Relaxed structures: Pt4SSe4Te3

In Pt4SSe4Te3, one Se atom in 8 (site 4 of 4) was replaced by P or Bi. All runs used one cell of 24 atoms, in which the atoms and the lattice relaxed.

Pt4SSe4Te3 (P1), relaxed in rVV10:
24
Lattice="-1.773 3.9094 6.507 1.7853 3.911 -6.5046 -11.2317 -1.9726 0.3582" pbc="T T T"
Pt -9.362 1.938 -6.115
Se 0.105 3.913 -4.617
Te -3.238 3.9 -3.333
Se -6.151 1.949 -2.899
Pt -10.276 -0.017 -2.804
Pt -10.27 3.893 -2.803
Pt -5.211 3.901 -1.472
S -9.488 1.936 -1.436
Te -1.135 1.958 -1.399
Te -1.129 5.868 -1.398
Se -4.294 1.944 -0.052
Se -4.287 5.854 -0.051
Se -7.155 -0.006 0.282
Se -7.149 3.905 0.283
Pt -11.141 1.937 0.391
Pt -6.149 1.947 1.705
Pt -6.143 5.857 1.706
Te -9.981 -0.021 1.89
Te -9.975 3.89 1.892
Se -1.674 3.912 1.889
Te -5.017 3.899 3.173
Se -7.931 1.948 3.606
Pt -6.99 3.901 5.034
S -11.267 1.935 5.07

P substituting for Se (site 4 of 4) in Pt4SSe4Te3 (P1), 1 in 8, relaxed in rVV10:
24
Lattice="-1.7716 3.9111 6.5018 1.7644 3.9063 -6.5008 -11.1064 -1.9444 0.3726" pbc="T T T"
Pt -9.278 1.962 -6.064
Se 0.07 3.909 -4.586
Te -3.174 3.917 -3.348
Se -6.056 1.956 -2.892
Pt -10.194 0.008 -2.751
Pt -10.181 3.919 -2.755
Pt -5.119 0.042 -1.468
Pt -5.124 3.875 -1.468
S -9.406 1.956 -1.392
Te -1.15 5.86 -1.369
Te -1.188 1.955 -1.342
P -4.36 1.961 -0.152
Se -4.219 5.866 -0.075
Se -7.038 0.013 0.261
Se -7.046 3.904 0.259
Pt -11.052 1.964 0.442
Pt -6.003 1.961 1.624
Pt -6.059 5.867 1.687
Te -9.877 0.02 1.938
Te -9.882 3.911 1.94
Se -1.711 3.907 1.92
Te -4.944 3.911 3.153
Se -7.878 1.961 3.552
S -11.17 1.975 5.11

Bi substituting for Se (site 4 of 4) in Pt4SSe4Te3 (P1), 1 in 8, relaxed in rVV10:
24
Lattice="-1.8443 3.9447 6.5315 1.8387 3.9397 -6.5301 -11.274 -1.9631 0.4536" pbc="T T T"
Se 0.188 3.949 -4.685
Te -3.314 3.962 -3.257
Pt -10.254 0.01 -2.763
Se -6.131 1.973 -2.798
Pt -10.272 3.948 -2.752
Te -1.059 1.972 -1.457
S -9.504 1.988 -1.373
Pt -5.272 3.979 -1.417
Te -1.101 5.911 -1.441
Se -4.389 5.915 -0.012
Bi -4.064 1.976 0.127
Se -7.156 0.03 0.359
Pt -11.169 1.978 0.45
Se -7.161 3.919 0.353
Pt -11.163 5.924 0.441
Pt -6.262 1.977 1.832
Pt -6.218 5.916 1.787
Se -1.667 3.935 1.858
Te -10.03 0.02 1.977
Te -10.033 3.943 1.964
Te -5.162 3.931 3.274
Se -8.261 1.974 3.629
Pt -7.117 3.913 5.116
S -11.339 1.975 5.156
